Relaxed structures: Y2Si2O7

Films of Y2Si2O7 with (010) faces were cut to different thicknesses. Each has the bulk's composition, and bare surfaces. Indices refer to the conventional cell of the ordered crystal (P21/c). The in-plane lattice was held at the bulk's, and all atoms relaxed.

The (010) surface of Y2Si2O7 (P21/c), 5.4 Å film, relaxed in r2SCAN (VASP):
11
Lattice="5.594 -0.0029 0 -0.4959 4.6782 0 0 0 17.3927" pbc="T T F"
O 2.312 0.796 6.608
O 4.374 2.648 6.664
Y 0.028 4.361 7.104
Si 3.388 1.637 7.47
O 4.498 0.643 8.231
O 2.549 2.338 8.696
O 0.6 4.033 9.162
Si 1.71 3.039 9.923
Y 5.07 0.314 10.289
O 0.725 2.027 10.728
O 2.786 3.88 10.785

The (010) surface of Y2Si2O7 (P21/c), 10.8 Å film, relaxed in r2SCAN (VASP):
22
Lattice="5.594 -0.0029 0 -0.4959 4.6782 0 0 0 22.7996" pbc="T T F"
O 4.249 2.661 6.492
O 2.161 0.866 6.772
Y -0.011 4.225 7.126
Si 3.389 1.672 7.434
O 4.534 0.678 8.122
O 2.797 2.489 8.754
O 0.421 3.695 9.183
Si 1.743 3.01 9.884
Y 4.974 0.541 10.32
O 1.223 1.765 10.799
O 2.561 4.111 10.755
O 4.02 1.764 12.001
O -0.236 4.113 12.044
Y 2.177 0.542 12.48
Si 4.54 3.008 12.916
O 3.218 3.694 13.616
O 0 2.49 14.046
O 1.737 0.68 14.678
Si 0.592 1.674 15.366
Y 2.786 4.224 15.674
O 4.958 0.865 16.028
O 1.452 2.662 16.308

The (010) surface of Y2Si2O7 (P21/c), 16.2 Å film, relaxed in r2SCAN (VASP):
33
Lattice="5.594 -0.0029 0 -0.4959 4.6782 0 0 0 28.2066" pbc="T T F"
O 4.278 2.625 6.478
O 2.2 0.805 6.74
Y 0.003 4.2 7.115
Si 3.406 1.637 7.412
O 4.553 0.66 8.122
O 2.772 2.468 8.698
O 0.42 3.675 9.182
Si 1.753 2.982 9.86
Y 5.006 0.49 10.31
O 2.58 4.087 10.717
O 1.236 1.739 10.778
O 4.011 1.773 11.909
O -0.208 4.087 12.11
Y 2.216 0.528 12.463
Si 4.471 2.988 12.887
O 3.158 3.712 13.546
O -0.248 2.339 14.103
O 1.94 0.963 14.66
Si 0.627 1.688 15.32
Y 2.883 4.147 15.744
O 5.307 0.588 16.096
O 1.087 2.902 16.297
O 3.862 2.936 17.428
O 2.518 0.588 17.49
Y 0.092 4.185 17.897
Si 3.345 1.693 18.347
O 4.678 1.001 19.024
O 2.327 2.207 19.509
O 0.545 4.015 20.084
Si 1.692 3.038 20.795
Y 5.095 0.475 21.092
O 2.898 3.871 21.466
O 0.82 2.051 21.729
